Relaxed structures: TaPt2S3Se3

In TaPt2S3Se3, every Pt atom was replaced by Nb or Sn. Each began in the structure of TaPt2S3Se3, and the atoms and the lattice relaxed within its symmetry.

TaPt2S3Se3 (P3m1), relaxed in rev-vdW-DF2 (Quantum ESPRESSO):
{"group": "P3m1", "cell": {"a": 3.584, "c": 16.58}, "sites": [["Pt", "1b", "1/3", "2/3", 0.0112], ["Pt", "1b", "1/3", "2/3", 0.3285], ["S", "1c", "2/3", "1/3", 0.086], ["S", "1c", "2/3", "1/3", 0.4038], ["S", "1c", "2/3", "1/3", 0.7558], ["Se", "1a", 0, 0, 0.2454], ["Se", "1a", 0, 0, 0.5718], ["Se", "1a", 0, 0, 0.9276], ["Ta", "1b", "1/3", "2/3", 0.6698]]}

TaNb2S3Se3 (P3m1), relaxed in rev-vdW-DF2 (Quantum ESPRESSO):
{"group": "P3m1", "cell": {"a": 3.409, "c": 18.279}, "sites": [["Nb", "1b", "1/3", "2/3", 0.0044], ["Nb", "1b", "1/3", "2/3", 0.3368], ["S", "1c", "2/3", "1/3", 0.0871], ["S", "1c", "2/3", "1/3", 0.4196], ["S", "1c", "2/3", "1/3", 0.7519], ["Se", "1a", 0, 0, 0.2431], ["Se", "1a", 0, 0, 0.5766], ["Se", "1a", 0, 0, 0.9107], ["Ta", "1b", "1/3", "2/3", 0.6697]]}

TaSn2S3Se3 (P3m1), relaxed in r2SCAN+D3(BJ) (VASP):
{"group": "P3m1", "cell": {"a": 3.641, "c": 18.234}, "sites": [["S", "1c", "2/3", "1/3", 0.0805], ["S", "1c", "2/3", "1/3", 0.4208], ["S", "1c", "2/3", "1/3", 0.7456], ["Se", "1a", 0, 0, 0.2505], ["Se", "1a", 0, 0, 0.5833], ["Se", "1a", 0, 0, 0.9102], ["Sn", "1b", "1/3", "2/3", 0.3396], ["Sn", "1b", "1/3", "2/3", 0.9994], ["Ta", "1b", "1/3", "2/3", 0.6701]]}

TaSn2S3Se3 (P3m1), relaxed in rev-vdW-DF2 (Quantum ESPRESSO):
{"group": "P3m1", "cell": {"a": 3.657, "c": 18.125}, "sites": [["S", "1c", "2/3", "1/3", 0.0826], ["S", "1c", "2/3", "1/3", 0.4236], ["S", "1c", "2/3", "1/3", 0.7461], ["Se", "1a", 0, 0, 0.2489], ["Se", "1a", 0, 0, 0.5816], ["Se", "1a", 0, 0, 0.9079], ["Sn", "1b", "1/3", "2/3", 0.3402], ["Sn", "1b", "1/3", "2/3", 0.9993], ["Ta", "1b", "1/3", "2/3", 0.6697]]}

TaSn2S3Se3 (P3m1), held on the lattice of TaPt2S3Se3, relaxed in r2SCAN+D3(BJ) (VASP):
{"group": "P3m1", "cell": {"a": 3.565, "c": 16.814}, "sites": [["S", "1c", "2/3", "1/3", 0.0885], ["S", "1c", "2/3", "1/3", 0.4272], ["S", "1c", "2/3", "1/3", 0.7526], ["Se", "1a", 0, 0, 0.2426], ["Se", "1a", 0, 0, 0.5757], ["Se", "1a", 0, 0, 0.9039], ["Sn", "1b", "1/3", "2/3", 0.0004], ["Sn", "1b", "1/3", "2/3", 0.3391], ["Ta", "1b", "1/3", "2/3", 0.6699]]}

TaSn2S3Se3 (P3m1), held on the lattice of TaPt2S3Se3, relaxed in rev-vdW-DF2 (Quantum ESPRESSO):
{"group": "P3m1", "cell": {"a": 3.584, "c": 16.578}, "sites": [["S", "1c", "2/3", "1/3", 0.0916], ["S", "1c", "2/3", "1/3", 0.4298], ["S", "1c", "2/3", "1/3", 0.7539], ["Se", "1a", 0, 0, 0.2398], ["Se", "1a", 0, 0, 0.5736], ["Se", "1a", 0, 0, 0.9016], ["Sn", "1b", "1/3", "2/3", 0.0007], ["Sn", "1b", "1/3", "2/3", 0.3391], ["Ta", "1b", "1/3", "2/3", 0.6698]]}
